Relaxed structures from a DFT study of N on O's site in Pb2ZrTiO6 (R3m)

They can include metastable forms and reference structures, such as a clean host or a free molecule. Learned potentials proposed many of the starting structures, and made any amorphous part.

A periodic cell (NO35Pb12Ti6Zr6, charge +2, atomic moments summing to 0.8 μB), relaxed in r2SCAN:
60
Lattice="5.7339 -6.621 -4.7477 -2.867 8.2762 -4.7477 5.7339 6.621 4.7477" pbc="T T T"
O 4.177 2.511 -7.631
Ti 2.851 1.633 -6.287
O 5.873 -1.65 -5.251
O 2.768 3.349 -5.321
O 4.293 5.858 -5.297
O 4.183 0.919 -5.22
O 7.134 5.768 -5.235
O 1.307 5.88 -5.114
Pb 6.019 3.346 -4.875
Zr 5.709 0.145 -4.204
Zr 2.988 4.907 -3.945
Zr 8.714 4.954 -3.845
O 1.611 -0.751 -2.892
O 0.14 1.766 -2.877
O 7.204 9.026 -2.877
O 4.302 -0.797 -2.768
O 5.896 1.751 -2.827
O 4.432 4.14 -2.785
O 7.146 4.142 -2.844
O 1.432 4.214 -2.791
Pb 0.314 6.409 -2.797
O 8.574 6.74 -2.848
O 2.836 6.752 -2.838
O 4.216 9.204 -2.793
O 1.482 9.207 -2.688
Pb 5.893 -3.478 -2.576
Pb 2.648 1.508 -2.559
Pb 2.978 11.315 -2.554
Pb 8.604 1.706 -2.473
Pb 5.871 6.542 -2.464
N 5.616 -1.035 -2.436
Ti 5.73 3.231 -1.566
Ti 2.82 -1.73 -1.465
Ti 8.741 -1.731 -1.47
Ti 0.011 3.326 -1.497
Ti 2.964 8.25 -1.525
O 8.376 0.022 -0.647
O 1.499 2.549 -0.569
O 10.095 2.458 -0.556
O 7.136 7.513 -0.555
O 2.805 0.037 -0.525
O 7.235 2.619 -0.526
O 5.857 5.016 -0.538
O 1.562 7.503 -0.459
O 4.371 7.523 -0.539
O 2.862 9.966 -0.512
O 4.25 12.5 -0.531
O 4.351 2.618 -0.443
Pb 2.873 4.691 -0.374
Pb 5.895 -0.146 -0.169
Pb 8.354 4.887 -0.168
Pb 5.881 9.772 -0.152
Pb 0.113 -0.001 -0.047
Zr 8.642 1.657 0.84
Zr 2.927 1.614 0.855
Zr 5.644 6.564 0.889
O 8.59 3.443 1.916
O 2.643 3.542 1.856
O 4.048 5.848 1.917
O 4.469 10.757 1.947

A periodic cell (NO35Pb12Ti6Zr6, charge +2, atomic moments summing to 0.7 μB), relaxed in r2SCAN:
60
Lattice="5.7339 -6.621 -4.7477 -2.867 8.2762 -4.7477 5.7339 6.621 4.7477" pbc="T T T"
O 4.241 2.384 -7.5
Ti 2.946 1.628 -6.245
O 7.336 5.877 -5.363
O 5.721 -1.66 -5.266
O 2.797 3.263 -5.264
O 1.439 5.77 -5.311
O 4.247 0.803 -5.195
O 4.31 5.788 -5.175
Pb 5.857 3.157 -4.883
Pb 3.027 -1.697 -4.782
Zr 5.838 -0.031 -3.939
Zr 2.872 4.892 -3.933
Zr 8.597 5.01 -3.89
N 7.809 -0.716 -2.94
O 5.694 1.732 -2.851
O 1.254 4.117 -2.85
O 1.549 9.134 -2.896
O 4.303 -0.827 -2.849
O 7.008 4.157 -2.829
O 2.696 6.682 -2.832
O 8.441 6.744 -2.828
O 4.213 9.042 -2.768
O 7.27 9.171 -2.827
O 4.259 4.099 -2.711
Pb 5.456 -3.474 -2.53
Pb 3.093 1.467 -2.517
Pb 8.758 1.967 -2.526
Pb 0.139 6.533 -2.542
Pb 5.813 6.606 -2.513
Ti 2.786 -1.696 -1.49
Ti 0.042 3.266 -1.494
Ti 5.775 3.279 -1.51
Ti 2.904 8.233 -1.51
Ti 8.579 -1.776 -1.349
Pb 3.074 4.705 -0.574
O 1.303 7.568 -0.607
O 2.984 -0.028 -0.523
O 1.414 2.49 -0.514
O 4.277 2.49 -0.539
O 7.148 2.512 -0.512
O 10.026 2.518 -0.505
O 4.234 7.42 -0.533
O 7.103 7.423 -0.51
O 2.768 9.914 -0.507
O 8.722 -0.105 -0.382
O 5.566 4.921 -0.437
O 4.411 12.362 -0.425
Pb 5.53 -0.106 -0.077
Pb 11.305 0.016 -0.057
Pb 5.719 9.981 -0.083
Zr 5.816 6.652 0.784
Zr 8.515 1.597 0.853
Zr 2.797 1.652 0.892
O 3.437 5.97 1.753
O 8.7 3.412 1.899
O 5.562 8.309 1.944
O 4.288 10.685 1.945
O 3 3.356 1.997
O 7.19 5.743 1.975
Pb 5.556 3.088 2.202

A periodic cell (NO77Pb26Ti13Zr13, charge +4, atomic moments summing to 0.8 μB), relaxed in r2SCAN:
130
Lattice="11.4679 -3.3105 4.7477 8.6009 1.6552 -9.4954 2.867 8.2762 9.4954" pbc="T T T"
O 9.879 2.473 -7.641
Ti 8.616 1.637 -6.252
O 12.958 0.737 -5.316
O 15.79 0.811 -5.334
O 10.058 0.902 -5.299
O 8.523 3.327 -5.336
O 7.215 0.816 -5.245
Pb 11.564 3.313 -4.772
Zr 8.655 4.943 -3.953
Zr 11.519 -0.006 -3.898
Zr 17.215 0.014 -3.863
O 12.934 -1.056 -2.911
O 15.642 -0.833 -2.87
O 11.51 1.742 -2.864
O 17.206 1.772 -2.895
O 10.128 4.081 -2.888
O 12.866 4.109 -2.857
O 18.651 -0.942 -2.832
O 7.063 4.202 -2.85
Pb 8.797 1.56 -2.606
O 5.985 1.727 -2.641
Pb 14.393 1.742 -2.482
Pb 11.693 6.679 -2.51
Ti 5.595 3.401 -1.592
Ti 14.366 -1.67 -1.5
Ti 11.488 3.302 -1.495
Ti 17.234 3.354 -1.521
O 8.427 0.063 -0.652
O 2.81 0.004 -0.561
O 14.183 0.008 -0.605
O 10.024 2.451 -0.597
O 15.767 2.453 -0.61
O 11.407 4.966 -0.568
Pb 8.877 5.275 -0.646
O 10.051 7.469 -0.611
O 4.319 2.509 -0.532
O 12.899 2.527 -0.535
O 18.572 2.467 -0.539
O 17.168 4.963 -0.548
O 12.923 7.395 -0.531
Pb 11.678 -0.053 -0.12
Pb 17.344 0.068 -0.141
O 7.177 2.965 -0.086
Pb 14.305 5.03 -0.079
Pb 5.71 -0.055 -0.049
Zr 8.698 1.46 0.795
Zr 14.382 1.682 0.825
Zr 2.84 1.622 0.862
N 7.406 3.929 0.89
Zr 11.395 6.614 0.901
Zr 17.181 6.598 0.887
O 8.374 3.455 1.737
O 15.824 0.638 1.82
O 9.66 5.834 1.8
O 11.579 -1.534 1.872
O 4.34 0.744 1.911
O 10.095 0.748 1.938
O 7.098 0.757 1.855
O 12.801 0.872 1.859
O 2.819 3.396 1.884
O 14.306 3.39 1.901
O 20.017 3.392 1.865
O 12.863 5.652 1.872
O 15.57 5.826 1.866
O 11.482 8.351 1.905
O 18.643 5.695 1.951
Pb 17.448 3.285 2.126
Pb 11.73 3.209 2.213
Pb 8.579 -1.658 2.301
Pb 14.253 -1.685 2.283
Pb 5.386 3.249 2.313
Pb 14.366 8.304 2.276
Pb 8.583 8.391 2.297
Ti 5.775 0.006 3.223
Ti 11.462 -0.005 3.245
Ti 14.277 5.022 3.212
Ti 20.078 5.04 3.218
Ti 8.703 5.022 3.334
O 7.068 4.283 4.01
O 17.006 1.754 4.054
O 12.878 4.119 4.143
O 8.453 6.668 4.143
O 14.165 6.656 4.147
O 10.068 -0.874 4.188
O 12.943 -0.775 4.166
O 5.708 1.619 4.213
O 11.477 1.646 4.198
O 18.726 3.996 4.221
O 4.186 4.112 4.25
O 9.985 4.175 4.243
O 20.029 6.615 4.199
O 15.715 4.329 4.298
Pb 8.647 1.628 4.717
Pb 14.277 1.558 4.655
Pb 5.809 6.669 4.653
Pb 11.514 6.687 4.691
Pb 17.238 6.731 4.672
Zr 17.027 3.407 5.421
Zr 5.78 3.344 5.58
Zr 11.506 3.314 5.615
Zr 8.622 8.367 5.689
O 7.289 2.462 6.575
O 13.048 2.467 6.594
O 5.722 5.075 6.632
O 11.58 5.074 6.641
O 10.045 7.261 6.596
O 7.046 7.459 6.626
O 12.742 7.54 6.602
O 9.996 2.433 6.653
O 15.816 2.362 6.677
O 17.421 4.92 6.717
O 4.315 7.361 6.671
Pb 11.532 0 6.99
Pb 14.309 5.015 7.04
Pb 8.603 5.04 7.05
Ti 14.322 1.712 7.988
Ti 5.737 6.636 7.99
Ti 11.446 6.576 7.965
O 12.821 0.9 8.876
O 14.263 3.335 8.931
O 7.193 5.838 8.911
O 10.056 5.762 8.945
O 15.797 5.769 8.945
O 12.923 5.89 8.916
O 18.68 5.936 9.011
Pb 11.52 3.291 9.413
Zr 14.334 4.982 10.369
O 12.748 4.149 11.354
O 8.618 6.71 11.359
Pb 14.325 4.941 14.203

A periodic cell (NO35Pb12Ti6Zr6, charge +4, atomic moments summing to 0.8 μB), relaxed in r2SCAN:
60
Lattice="5.7339 -6.621 -4.7477 -2.867 8.2762 -4.7477 5.7339 6.621 4.7477" pbc="T T T"
O 4.132 2.642 -7.65
Pb 3.162 4.668 -7.283
Ti 2.798 1.603 -6.297
O 2.796 3.392 -5.369
O 4.259 5.863 -5.354
O 4.26 0.963 -5.264
O 7.101 5.724 -5.22
O 5.893 -1.658 -5.144
O 1.24 5.863 -5.08
Pb 5.962 3.44 -4.896
Zr 5.752 0.221 -4.296
Zr 2.967 4.927 -3.945
Zr 8.693 4.952 -3.812
O 1.607 -0.764 -2.881
O 0.143 1.774 -2.872
Pb 0.326 6.453 -2.863
O 2.891 6.774 -2.874
O 4.194 9.196 -2.868
O 5.896 1.606 -2.753
O 4.472 4.114 -2.848
O 7.159 4.061 -2.841
O -1.245 4.167 -2.787
O 1.454 4.234 -2.752
O 8.594 6.765 -2.85
O 7.22 9.066 -2.837
O 4.341 -0.953 -2.749
O 1.494 9.196 -2.72
Pb 2.581 1.548 -2.573
Pb 8.613 1.703 -2.457
Pb 5.783 6.525 -2.458
N 5.496 -1.264 -2.449
Ti 5.736 3.188 -1.585
Ti 8.744 -1.714 -1.461
Ti 0.012 3.372 -1.468
Ti 2.995 8.305 -1.507
Ti 2.72 -1.762 -1.426
O 8.402 0.016 -0.613
O 1.508 2.549 -0.587
O 5.864 5.017 -0.562
O 4.412 7.533 -0.568
O 2.79 0.015 -0.528
O 10.114 2.467 -0.536
O 7.235 2.616 -0.511
O 1.596 7.503 -0.48
O 7.194 7.507 -0.508
O 2.915 9.969 -0.527
O 4.174 12.498 -0.522
O 4.352 2.629 -0.45
Pb 2.866 4.713 -0.369
Pb 8.292 4.884 -0.21
Pb 5.976 -0.07 -0.054
Pb 0.077 0.031 -0.082
Pb 5.847 9.815 -0.127
Zr 2.968 1.611 0.789
Zr 8.681 1.708 0.855
Zr 5.644 6.565 0.898
O 2.614 3.543 1.851
O 4.064 5.828 1.929
O 8.597 3.451 1.951
Pb 5.802 3.067 2.178

A periodic cell (NO35Pb12Ti6Zr6, charge +5), relaxed in HSE06:
60
Lattice="5.7339 -6.621 -4.7477 -2.867 8.2762 -4.7477 5.7339 6.621 4.7477" pbc="T T T"
O 4.197 2.484 -7.657
Ti 2.852 1.691 -6.284
O 4.228 5.941 -5.495
O 5.64 -1.58 -5.411
O 2.72 3.35 -5.347
O 1.334 5.824 -5.254
O 4.241 1.014 -5.175
O 7.116 5.792 -5.231
Pb 5.866 3.288 -4.77
Pb 0.156 3.383 -4.838
Zr 5.523 0.037 -4.096
Zr 2.982 4.944 -3.967
Zr 8.626 5.034 -3.867
O 4.388 3.95 -2.91
O 7.146 4.024 -2.858
O 1.4 4.155 -2.859
O 4.215 -0.876 -2.828
O 5.917 1.601 -2.823
O 2.903 6.632 -2.822
O 8.557 6.73 -2.786
O 7.182 9.04 -2.821
O 4.194 9.084 -2.831
O 1.507 8.953 -2.721
O 0.238 1.725 -2.606
Pb 2.945 1.751 -2.623
Pb 8.344 1.846 -2.611
Pb 0.333 6.481 -2.567
Pb 5.332 -3.362 -2.443
Pb 5.916 6.746 -2.388
Ti -0.215 3.402 -1.588
Ti 2.853 -1.626 -1.529
Ti 2.945 8.43 -1.489
Ti 8.757 -1.583 -1.379
Ti 5.677 3.302 -1.436
O 2.682 0.036 -0.62
O 5.698 4.954 -0.564
Pb 3.142 5.439 -0.624
O 8.447 0.011 -0.547
O 4.277 2.434 -0.541
O 7.167 2.572 -0.508
O 1.546 7.332 -0.458
O 4.335 7.465 -0.504
O 7.186 7.456 -0.48
O 2.843 9.917 -0.483
O 4.271 12.423 -0.548
O 10.137 2.518 -0.434
Pb 5.951 -0.111 -0.118
Pb 8.36 4.99 -0.133
Pb 0.068 0.041 -0.001
O 1.535 2.934 -0.034
Zr 3.034 1.346 0.835
Zr 8.598 1.668 0.82
N 1.754 3.792 0.863
Zr 5.674 6.721 1.019
O 2.62 3.419 1.7
O 7.143 5.617 1.857
O 4.01 5.767 1.889
O 4.347 10.624 1.901
O 8.55 3.368 1.961
Pb 5.992 3.389 2.224

A periodic cell (NO35Pb12Ti6Zr6, charge +4, net moment 1 μB), relaxed in HSE06:
60
Lattice="5.7339 -6.621 -4.7477 -2.867 8.2762 -4.7477 5.7339 6.621 4.7477" pbc="T T T"
O 4.079 2.613 -7.677
Ti 2.791 1.706 -6.313
O 4.195 0.937 -5.389
O 2.75 3.364 -5.348
O 4.27 5.832 -5.343
O 5.901 -1.791 -5.209
O 7.094 5.668 -5.246
O 1.315 5.918 -5.15
Pb 6.028 3.425 -4.968
Pb 0.18 3.237 -4.853
Pb 3.06 8.18 -4.653
Zr 5.669 0.044 -4.584
Zr 3.064 4.871 -3.91
Zr 8.685 4.935 -3.789
Pb 0.413 6.413 -3.019
O 1.615 -0.764 -2.9
O 7.137 3.856 -2.907
O 1.388 4.202 -2.901
O 8.469 6.709 -2.871
O 7.145 8.999 -2.861
O 4.405 -0.603 -2.766
O 4.469 3.946 -2.844
O 2.843 6.69 -2.813
O 4.24 9.161 -2.784
O 5.793 1.102 -2.687
O 1.477 9.177 -2.725
Pb 5.918 -3.406 -2.543
Pb 2.72 1.534 -2.526
Pb 8.581 1.73 -2.457
Pb 5.901 6.796 -2.488
Pb 2.949 11.326 -2.5
N 5.628 -0.222 -2.366
Ti 0.004 3.238 -1.531
Ti 2.78 -1.723 -1.449
Ti 8.748 -1.709 -1.434
Ti 5.728 3.418 -1.425
Ti 2.999 8.275 -1.439
O 8.444 -0.043 -0.559
O 1.535 2.537 -0.636
O 7.143 7.514 -0.564
O 2.782 0.006 -0.501
O 10.126 2.399 -0.547
O 7.22 2.578 -0.545
O 5.865 4.995 -0.537
O 4.366 7.504 -0.521
O 2.87 9.955 -0.538
O 4.287 12.447 -0.497
O 4.359 2.627 -0.439
O 1.571 7.534 -0.438
Pb 2.864 4.668 -0.28
Pb 8.359 4.922 -0.105
Pb 0.08 0.015 -0.047
Zr 8.646 1.716 0.833
Zr 2.903 1.612 0.853
Zr 5.643 6.604 0.933
O 2.628 3.541 1.834
O 8.607 3.489 1.888
O 4.1 5.789 1.939
O 5.855 8.373 1.885
O 4.404 10.688 1.98

A periodic cell (NO35Pb12Ti6Zr6, charge +3, net moment 2 μB), relaxed in HSE06:
60
Lattice="5.7339 -6.621 -4.7477 -2.867 8.2762 -4.7477 5.7339 6.621 4.7477" pbc="T T T"
O 4.172 2.555 -7.654
Ti 2.804 1.616 -6.278
O 4.237 0.916 -5.286
O 2.796 3.331 -5.316
O 4.296 5.847 -5.345
O 5.88 -1.646 -5.206
O 7.12 5.751 -5.243
O 1.266 5.876 -5.134
Pb 0.141 3.182 -4.818
Pb 5.957 3.436 -4.829
Pb 3.078 8.22 -4.774
Zr 5.739 0.235 -4.31
Zr 2.986 4.919 -3.962
Zr 8.707 4.953 -3.81
O 5.882 1.733 -2.857
O 7.14 4.13 -2.853
Pb 0.369 6.436 -2.85
O 8.568 6.749 -2.863
O 2.868 6.753 -2.871
O 7.227 9.06 -2.851
O 4.455 4.143 -2.838
O 1.42 4.228 -2.815
O 1.525 9.179 -2.773
O 4.214 9.181 -2.841
O 4.333 -0.818 -2.726
Pb 5.952 -3.594 -2.577
Pb 2.586 1.536 -2.522
Pb 2.956 11.313 -2.528
N 5.537 -1.021 -2.444
Pb 8.645 1.693 -2.415
Pb 5.827 6.506 -2.437
Ti 5.725 3.195 -1.58
Ti 8.748 -1.73 -1.455
Ti 0.004 3.383 -1.455
Ti 3.003 8.28 -1.496
Ti 2.75 -1.755 -1.426
O 8.421 0.015 -0.623
O 1.5 2.569 -0.594
O 4.384 7.522 -0.561
O 2.767 0.017 -0.534
O 10.098 2.487 -0.542
O 4.343 2.6 -0.499
O 7.219 2.59 -0.543
O 5.838 5.002 -0.545
O 1.581 7.497 -0.515
O 7.177 7.491 -0.546
O 2.895 9.961 -0.536
O 4.227 12.484 -0.514
Pb 2.914 4.672 -0.331
Pb 8.287 4.864 -0.155
Pb 0.104 -0.007 -0.023
Zr 2.938 1.601 0.843
Zr 8.671 1.683 0.865
Zr 5.635 6.559 0.911
O 2.684 3.522 1.839
O 8.543 3.448 1.919
O 4.041 5.842 1.908
O 7.315 5.851 1.86
O 5.861 8.379 1.872
O 4.467 10.756 1.958

A periodic cell (NO35Pb12Ti6Zr6, charge +2, net moment 1 μB), relaxed in HSE06:
60
Lattice="5.7339 -6.621 -4.7477 -2.867 8.2762 -4.7477 5.7339 6.621 4.7477" pbc="T T T"
O 4.275 2.337 -7.644
Pb 2.713 4.798 -7.211
Ti 2.733 1.624 -6.245
O 4.233 0.817 -5.332
O 2.934 3.29 -5.273
O 4.384 5.741 -5.264
O 7.179 5.725 -5.314
O 1.432 5.818 -5.331
O 5.692 -1.661 -5.236
Pb 5.452 3.499 -4.91
Zr 5.785 0.229 -4.183
Zr 8.497 4.905 -3.882
Zr 2.73 5.007 -3.877
O 3.036 -3.089 -2.89
O 1.655 -0.789 -2.877
O 5.645 1.782 -2.87
O 2.941 6.768 -2.883
O 7.279 9.115 -2.86
O 1.561 9.199 -2.855
N 7.192 -0.808 -2.781
O 1.374 4.072 -2.786
O 7.095 4.087 -2.787
O 4.383 4.205 -2.849
O 8.619 6.688 -2.839
O 4.257 9.146 -2.791
Pb -0.377 6.655 -2.677
O 5.892 -0.994 -2.484
Pb 2.555 1.703 -2.546
Pb 5.535 6.526 -2.476
Pb 8.637 1.677 -2.411
Ti 5.641 3.23 -1.607
Ti -0.058 3.411 -1.466
Ti 2.896 8.291 -1.515
Ti 2.705 -1.73 -1.441
Ti 8.622 -1.661 -1.414
O 3.032 -0.021 -0.622
O 10.052 2.436 -0.578
O 1.408 2.469 -0.57
O 1.508 7.506 -0.587
O 4.327 7.479 -0.551
O 8.637 -0.022 -0.489
O 7.182 2.543 -0.543
O 4.297 2.605 -0.52
O 5.787 4.987 -0.541
O 7.165 7.485 -0.522
O 2.96 9.928 -0.537
O 4.338 12.474 -0.424
Pb 8.258 4.847 -0.275
Pb 2.888 4.834 -0.094
Pb 5.63 -0.003 -0.047
Pb 11.326 0.069 -0.042
Pb 5.574 9.801 -0.046
Zr 2.813 1.627 0.805
Zr 8.538 1.707 0.894
Zr 5.688 6.551 0.901
O 2.896 3.395 1.855
O 4.153 5.774 1.903
O 5.761 8.352 1.858
O 4.37 10.725 1.915
Pb 5.469 3.108 2.195

A periodic cell (NO35Pb12Ti6Zr6, charge +1), relaxed in HSE06:
60
Lattice="5.7339 -6.621 -4.7477 -2.867 8.2762 -4.7477 5.7339 6.621 4.7477" pbc="T T T"
O 4.302 2.337 -7.611
Ti 2.75 1.651 -6.249
O 5.753 -1.659 -5.279
O 4.253 0.817 -5.324
O 2.971 3.286 -5.258
O 1.459 5.827 -5.337
O 4.388 5.766 -5.26
O 7.21 5.796 -5.315
Pb 5.455 3.477 -4.919
Zr 5.78 0.196 -4.145
Zr 8.481 4.895 -3.903
Zr 2.735 5.011 -3.889
O 3.074 -3.08 -2.889
O 1.632 -0.803 -2.863
O 5.713 1.815 -2.893
O 4.392 4.198 -2.855
O 8.646 6.691 -2.855
O 2.964 6.758 -2.868
N 7.241 -0.784 -2.795
O 1.411 4.045 -2.814
O 7.104 4.134 -2.769
O 7.289 9.119 -2.838
O 1.582 9.167 -2.847
Pb -0.387 6.618 -2.658
O 4.296 9.147 -2.748
Pb 2.535 1.759 -2.559
Pb 5.576 -3.388 -2.511
O 5.821 -0.989 -2.491
Pb 8.446 1.498 -2.456
Pb 5.529 6.555 -2.482
Ti 5.62 3.265 -1.59
Ti 2.703 -1.724 -1.459
Ti 8.572 -1.659 -1.463
Ti -0.101 3.372 -1.485
Ti 2.873 8.29 -1.548
O 3.076 -0.037 -0.614
O 1.453 2.494 -0.558
O 4.36 7.502 -0.554
O 4.364 2.523 -0.513
O 7.203 2.544 -0.537
O 10.099 2.478 -0.518
O 5.82 4.976 -0.526
O 1.55 7.482 -0.539
O 7.188 7.492 -0.512
O 2.944 9.933 -0.541
O 8.723 -0.005 -0.442
O 4.357 12.465 -0.433
Pb 8.26 4.835 -0.312
Pb 5.593 -0.008 -0.146
Pb 11.25 -0.001 -0.055
Pb 5.545 9.783 -0.065
Pb 2.675 4.888 -0.029
Zr 2.803 1.604 0.806
Zr 8.541 1.692 0.885
Zr 5.673 6.558 0.887
O 2.98 3.34 1.904
O 4.134 5.818 1.903
O 5.803 8.353 1.876
O 4.4 10.764 1.904
Pb 5.428 3.127 2.176

A periodic cell (NO35Pb12Ti6Zr6, net moment 1 μB), relaxed in HSE06:
60
Lattice="5.7339 -6.621 -4.7477 -2.867 8.2762 -4.7477 5.7339 6.621 4.7477" pbc="T T T"
O 4.21 2.436 -7.638
Ti 2.866 1.676 -6.254
O 5.731 -1.678 -5.31
O 4.291 0.84 -5.345
O 2.824 3.303 -5.331
O 7.22 5.747 -5.32
O 1.48 5.834 -5.335
O 4.388 5.698 -5.229
Pb 5.77 3.382 -4.76
Pb 0.022 3.32 -4.742
Zr 5.651 0.043 -3.913
Zr 2.893 4.956 -3.855
Zr 8.625 4.982 -3.864
O 4.166 -0.86 -2.896
O 5.792 1.711 -2.851
O 1.334 4.105 -2.879
O 7.102 4.065 -2.889
O 2.862 6.697 -2.878
O 8.608 6.712 -2.88
O 1.49 9.014 -2.87
O 4.222 9.023 -2.875
O 7.231 9.002 -2.887
N 7.219 -0.976 -2.822
O 4.37 4.009 -2.849
Pb 5.703 -3.215 -2.4
Pb 2.854 1.71 -2.402
Pb 8.608 1.776 -2.424
Pb 0.082 6.695 -2.444
Pb 5.756 6.684 -2.41
Ti 8.6 -1.67 -1.456
Ti 2.871 -1.635 -1.491
Ti 0.007 3.326 -1.481
Ti 5.724 3.314 -1.482
Ti 2.876 8.297 -1.492
O 2.851 -0.011 -0.577
O 8.568 -0.032 -0.582
O 4.349 2.437 -0.554
O 10.065 2.443 -0.572
O 1.446 2.48 -0.581
O 7.197 2.489 -0.575
O 5.764 4.941 -0.577
O 1.447 7.424 -0.589
O 4.291 7.421 -0.561
O 7.184 7.432 -0.58
O 2.871 9.896 -0.567
O 4.354 12.382 -0.559
Pb 0.012 0.027 -0.004
Pb 5.717 0.011 -0.009
Pb 8.565 4.961 -0.011
Pb 2.864 5.085 0.02
Zr 2.865 1.685 0.885
Zr 8.597 1.652 0.879
Zr 5.741 6.625 0.886
O 2.876 3.406 1.889
O 8.653 3.39 1.869
O 4.278 5.705 1.901
O 7.231 5.68 1.879
O 5.794 8.365 1.866
O 4.362 10.636 1.887
Pb 5.729 3.409 2.333

A periodic cell (NO35Pb12Ti6Zr6, charge -1), relaxed in HSE06:
60
Lattice="5.7339 -6.621 -4.7477 -2.867 8.2762 -4.7477 5.7339 6.621 4.7477" pbc="T T T"
O 4.221 2.416 -7.587
Ti 2.867 1.709 -6.239
O 5.714 -1.668 -5.353
O 4.276 0.792 -5.341
O 2.843 3.248 -5.261
O 4.394 5.695 -5.27
O 7.249 5.778 -5.31
O 1.5 5.85 -5.341
Pb 2.862 -1.568 -4.773
Pb 5.704 3.429 -4.772
Pb 8.469 8.2 -4.769
Pb 0.008 3.33 -4.741
Zr 5.744 0.044 -3.889
Zr 8.593 4.937 -3.879
Zr 2.865 4.993 -3.871
O 4.246 -0.904 -2.911
O 5.787 1.752 -2.877
O 4.37 4.045 -2.859
O 1.358 4.105 -2.892
O 7.088 4.074 -2.87
O 2.907 6.715 -2.876
O 8.646 6.682 -2.898
O 1.525 9.035 -2.896
O 4.257 9.016 -2.864
O 7.212 8.967 -2.872
N 7.263 -0.94 -2.839
Pb 5.713 -3.022 -2.486
Pb 8.431 1.607 -2.431
Pb 2.831 1.741 -2.416
Pb -0.089 6.611 -2.437
Pb 5.713 6.755 -2.434
Ti 2.832 -1.653 -1.491
Ti 8.526 -1.605 -1.538
Ti -0.041 3.295 -1.488
Ti 5.713 3.34 -1.481
Ti 2.858 8.28 -1.499
O 2.889 0 -0.587
O 4.354 2.43 -0.569
O 7.178 2.437 -0.58
O 1.473 2.535 -0.567
O 1.454 7.423 -0.597
O 4.304 7.443 -0.556
O 7.185 7.398 -0.583
O 2.863 9.894 -0.575
O 8.672 -0.02 -0.538
O 10.09 2.462 -0.534
O 5.761 4.922 -0.542
O 4.392 12.396 -0.527
Pb 5.671 0.069 -0.014
Pb 2.783 4.998 0.012
Zr 2.815 1.627 0.875
Zr 8.591 1.697 0.896
Zr 5.739 6.626 0.875
O 3.009 3.346 1.899
O 8.658 3.41 1.89
O 4.3 5.701 1.913
O 7.277 5.734 1.875
O 5.812 8.366 1.876
O 4.398 10.672 1.871
Pb 5.539 3.377 2.285

A periodic cell (NO35Pb12Ti6Zr6, net moment 1 μB), relaxed in HSE06:
60
Lattice="5.7339 -6.621 -4.7477 -2.867 8.2762 -4.7477 5.7339 6.621 4.7477" pbc="T T T"
O 4.172 2.485 -7.648
Ti 2.861 1.689 -6.256
O 4.306 0.873 -5.353
O 5.678 -1.682 -5.318
O 2.777 3.286 -5.325
O 7.223 5.77 -5.331
O 1.496 5.87 -5.346
O 4.41 5.645 -5.242
Pb 0.018 3.321 -4.759
Pb 5.755 3.427 -4.79
Zr 5.658 0.059 -3.926
Zr 2.886 4.965 -3.867
Zr 8.617 4.985 -3.873
O 4.136 -0.818 -2.91
O 4.327 3.964 -2.861
O 1.308 4.143 -2.888
O 7.064 4.103 -2.895
O 2.904 6.699 -2.888
O 8.662 6.709 -2.893
O 7.181 8.94 -2.889
O 1.459 8.981 -2.875
O 4.2 9.069 -2.886
N 7.173 -1.016 -2.822
O 5.819 1.703 -2.846
Pb 0.053 6.678 -2.459
Pb 5.738 -3.165 -2.425
Pb 2.867 1.736 -2.431
Pb 8.598 1.771 -2.447
Pb 5.754 6.708 -2.432
Ti 8.609 -1.651 -1.481
Ti 2.871 -1.627 -1.501
Ti 0.001 3.324 -1.489
Ti 5.723 3.321 -1.488
Ti 2.865 8.3 -1.503
O 2.804 -0.02 -0.572
O 8.519 -0.038 -0.587
O 4.35 2.407 -0.562
O 10.082 2.402 -0.574
O 1.458 2.518 -0.593
O 7.204 2.524 -0.583
O 5.7 4.932 -0.572
O 1.463 7.384 -0.596
O 7.198 7.386 -0.585
O 4.303 7.454 -0.572
O 2.835 9.889 -0.569
O 4.369 12.344 -0.567
Pb 0.013 0.035 -0.016
Pb 5.722 0.027 -0.027
Pb 8.571 4.975 -0.026
Pb 2.862 5.082 0.001
Zr 2.865 1.687 0.878
Zr 8.6 1.666 0.869
Zr 5.742 6.629 0.877
O 2.905 3.407 1.874
O 8.679 3.389 1.861
O 7.191 5.636 1.874
O 4.245 5.746 1.89
O 5.815 8.363 1.857
O 4.328 10.603 1.88
Pb 5.75 3.403 2.313

A periodic cell (NO35Pb12Ti6Zr6, charge +3), relaxed in HSE06:
60
Lattice="5.7339 -6.621 -4.7477 -2.867 8.2762 -4.7477 5.7339 6.621 4.7477" pbc="T T T"
O 4.165 2.591 -7.656
Pb 3.128 4.709 -7.276
Ti 2.828 1.607 -6.274
O 4.225 0.943 -5.266
O 2.807 3.367 -5.347
O 4.311 5.844 -5.327
O 5.867 -1.647 -5.229
O 7.136 5.755 -5.24
O 1.253 5.871 -5.111
Pb 0.113 3.18 -4.839
Pb 5.934 3.402 -4.809
Pb 3.113 8.143 -4.794
Zr 5.726 0.187 -4.254
Zr 2.976 4.912 -3.947
Zr 8.699 4.96 -3.823
O 7.151 4.115 -2.854
O 2.881 6.756 -2.883
O 8.592 6.757 -2.858
O 7.23 9.068 -2.871
O 4.211 9.18 -2.863
O 4.333 -0.818 -2.763
O 5.884 1.717 -2.829
O -1.253 4.149 -2.81
O 4.457 4.127 -2.84
O 1.432 4.218 -2.804
Pb 0.33 6.405 -2.821
O 1.523 9.173 -2.762
Pb 2.566 1.539 -2.532
Pb 2.957 11.3 -2.535
N 5.518 -1.058 -2.436
Pb 8.616 1.702 -2.423
Pb 5.808 6.543 -2.43
Ti 5.724 3.201 -1.569
Ti 8.767 -1.733 -1.455
Ti -0.002 3.366 -1.463
Ti 2.967 8.274 -1.487
Ti 2.76 -1.753 -1.423
O 2.792 0.028 -0.552
O 8.42 0.013 -0.631
O 10.093 2.484 -0.557
O 1.496 2.568 -0.593
O 5.842 5.012 -0.554
O 4.385 7.522 -0.574
O 7.171 7.511 -0.555
O 4.344 2.619 -0.478
O 7.225 2.605 -0.543
O 1.579 7.489 -0.492
O 2.915 9.957 -0.541
O 4.225 12.488 -0.522
Pb 2.903 4.667 -0.325
Pb 8.274 4.88 -0.174
Pb 0.085 0.018 -0.016
Zr 2.954 1.59 0.833
Zr 8.67 1.696 0.867
Zr 5.63 6.561 0.907
O 2.688 3.522 1.848
O 7.314 5.862 1.846
O 8.575 3.466 1.915
O 4.049 5.834 1.91
O 5.859 8.384 1.866
